Relaxed structures: Ac4N2S3

In Ac4N2S3, every S atom was replaced by O, Se or Te. Each began in the structure of Ac4N2S3, and the atoms and the lattice relaxed within its symmetry.

Ac4N2S3 (C2/m), relaxed in r2SCAN:
{"group": "C2/m", "cell": {"a": 14.301, "b": 4.233, "c": 10.979, "beta": 130.11}, "sites": [["Ac", "4i", 0.1054, 0, 0.3596], ["Ac", "4i", 0.202, 0.5, 0.1379], ["N", "4i", 0.2053, 0.5, 0.3564], ["S", "2a", 0, 0, 0], ["S", "4i", 0.1158, 0.5, 0.7791]]}

Ac4N2S3 (C2/m), relaxed in HSE06:
{"group": "C2/m", "cell": {"a": 14.278, "b": 4.217, "c": 11.007, "beta": 130.4}, "sites": [["Ac", "4i", 0.0636, 0.5, 0.8605], ["Ac", "4i", 0.2481, 0.5, 0.6422], ["N", "4i", 0.1502, 0.5, 0.3568], ["S", "2a", 0, 0, 0], ["S", "4i", 0.1657, 0, 0.7816]]}

Ac4N2O3 (C2/m), relaxed in r2SCAN:
{"group": "C2/m", "cell": {"a": 12.672, "b": 3.838, "c": 9.787, "beta": 124.69}, "sites": [["Ac", "4i", 0.0814, 0.5, 0.8869], ["Ac", "4i", 0.245, 0.5, 0.6607], ["N", "4i", 0.1424, 0.5, 0.3565], ["O", "2a", 0, 0, 0], ["O", "4i", 0.188, 0, 0.8329]]}

Ac4N2O3 (C2/m), relaxed in HSE06:
{"group": "C2/m", "cell": {"a": 12.654, "b": 3.827, "c": 9.76, "beta": 124.71}, "sites": [["Ac", "4i", 0.0815, 0.5, 0.8866], ["Ac", "4i", 0.2465, 0.5, 0.6611], ["N", "4i", 0.142, 0.5, 0.3568], ["O", "2a", 0, 0, 0], ["O", "4i", 0.1876, 0, 0.8331]]}

Ac4N2Se3 (C2/m), relaxed in r2SCAN:
{"group": "C2/m", "cell": {"a": 14.529, "b": 4.323, "c": 10.788, "beta": 127.86}, "sites": [["Ac", "4i", 0.1112, 0, 0.3746], ["Ac", "4i", 0.1993, 0.5, 0.1385], ["N", "4i", 0.2007, 0.5, 0.3576], ["Se", "2a", 0, 0, 0], ["Se", "4i", 0.1123, 0.5, 0.7595]]}

Ac4N2Se3 (C2/m), relaxed in HSE06 (doubtful: it relaxed to a cell whose proportions differ from the given one's by over 8%):
{"group": "C2/m", "cell": {"a": 14.582, "b": 4.307, "c": 10.989, "beta": 129.03}, "sites": [["Ac", "4i", 0.1115, 0, 0.3679], ["Ac", "4i", 0.2025, 0.5, 0.1427], ["N", "4i", 0.2044, 0.5, 0.3583], ["Se", "2a", 0, 0, 0], ["Se", "4i", 0.1113, 0.5, 0.7679]]}

Ac4N2Te3 (C2/m), relaxed in r2SCAN:
{"group": "C2/m", "cell": {"a": 15.003, "b": 4.455, "c": 10.248, "beta": 121.8}, "sites": [["Ac", "4i", 0.125, 0, 0.4127], ["Ac", "4i", 0.1912, 0.5, 0.1362], ["N", "4i", 0.1932, 0.5, 0.3635], ["Te", "2a", 0, 0, 0], ["Te", "4i", 0.1152, 0.5, 0.7227]]}

Ac4N2Te3 (C2/m), relaxed in HSE06:
{"group": "C2/m", "cell": {"a": 14.977, "b": 4.434, "c": 10.222, "beta": 121.89}, "sites": [["Ac", "4i", 0.1254, 0, 0.4126], ["Ac", "4i", 0.1911, 0.5, 0.1365], ["N", "4i", 0.1931, 0.5, 0.3634], ["Te", "2a", 0, 0, 0], ["Te", "4i", 0.1152, 0.5, 0.7224]]}

Ac4N2Se3 (C2/m), held on the lattice of Ac4N2S3, relaxed in PBEsol:
{"group": "C2/m", "cell": {"a": 14.135, "b": 4.18, "c": 10.825, "beta": 130.14}, "sites": [["Ac", "4i", 0.1068, 0, 0.3642], ["Ac", "4i", 0.2027, 0.5, 0.1404], ["N", "4i", 0.202, 0.5, 0.3553], ["Se", "2a", 0, 0, 0], ["Se", "4i", 0.1082, 0.5, 0.7657]]}

Ac4N2Se3 (C2/m), held on the lattice of Ac4N2S3, relaxed in r2SCAN:
{"group": "C2/m", "cell": {"a": 14.3, "b": 4.233, "c": 10.978, "beta": 130.11}, "sites": [["Ac", "4i", 0.1079, 0, 0.3646], ["Ac", "4i", 0.2034, 0.5, 0.1425], ["N", "4i", 0.2041, 0.5, 0.3562], ["Se", "2a", 0, 0, 0], ["Se", "4i", 0.1082, 0.5, 0.7652]]}

Ac4N2Se3 (C2/m), held on the lattice of Ac4N2S3, relaxed in HSE06:
{"group": "C2/m", "cell": {"a": 14.281, "b": 4.217, "c": 11.006, "beta": 130.4}, "sites": [["Ac", "4i", 0.0602, 0.5, 0.8556], ["Ac", "4i", 0.2459, 0.5, 0.6376], ["N", "4i", 0.1514, 0.5, 0.3568], ["Se", "2a", 0, 0, 0], ["Se", "4i", 0.1608, 0, 0.7691]]}
